Relaxed structures: LiNbO3

In LiNbO3, a fraction x of the Li atoms was replaced by Na. Every composition used one cell of 10 atoms with 2 of these sites, and the atoms and the lattice relaxed.

NaLiNb2O6 (R3), relaxed in r2SCAN:
{"group": "R3", "cell": {"a": 5.287, "c": 14.829}, "sites": [["Li", "3a", 0, 0, 0.856], ["Na", "3a", 0, 0, 0.1399], ["Nb", "3a", 0, 0, 0.3532], ["Nb", "3a", 0, 0, 0.6453], ["O", "9b", 0.0108, 0.3734, 0.9258], ["O", "9b", 0.0707, 0.7224, 0.4094]]}

NaLiNb2O6 (R3), relaxed in r2SCAN+D3(BJ)-ATM:
{"group": "R3", "cell": {"a": 5.274, "c": 14.71}, "sites": [["Li", "3a", 0, 0, 0.1442], ["Na", "3a", 0, 0, 0.8604], ["Nb", "3a", 0, 0, 0.3549], ["Nb", "3a", 0, 0, 0.6466], ["O", "9b", 0.0154, 0.6114, 0.9234], ["O", "9b", 0.0388, 0.3446, 0.4079]]}

NaNbO3 (R-3), relaxed in r2SCAN+D3(BJ)-ATM:
{"group": "R-3", "cell": {"a": 5.331, "c": 15.424}, "sites": [["Na", "6c", 0, 0, 0.142], ["Nb", "6c", 0, 0, 0.352], ["O", "18f", 0.0113, 0.3959, 0.9274]]}
